Relaxed structures: SiSSe

The crystal structure of SiSSe was changed from C2/m to Cmmm or Ima2. The composition was held, and the atoms and the lattice relaxed within each structure's symmetry.

SiSSe (Cmmm), relaxed in rev-vdW-DF2 (Quantum ESPRESSO):
{"group": "Cmmm", "cell": {"a": 8.394, "b": 10.001, "c": 3.521}, "sites": [["S", "4g", 0.1948, 0, 0], ["Se", "4j", 0, 0.2891, 0.5], ["Si", "4i", 0, 0.1401, 0]]}

SiSSe (Ima2), relaxed in rev-vdW-DF2 (Quantum ESPRESSO):
{"group": "Ima2", "cell": {"a": 5.718, "b": 9.652, "c": 5.711}, "sites": [["S", "4b", 0.25, 0.6137, 0.2895], ["Se", "4b", 0.25, 0.1289, 0.2237], ["Si", "4a", 0, 0, 0.9986]]}
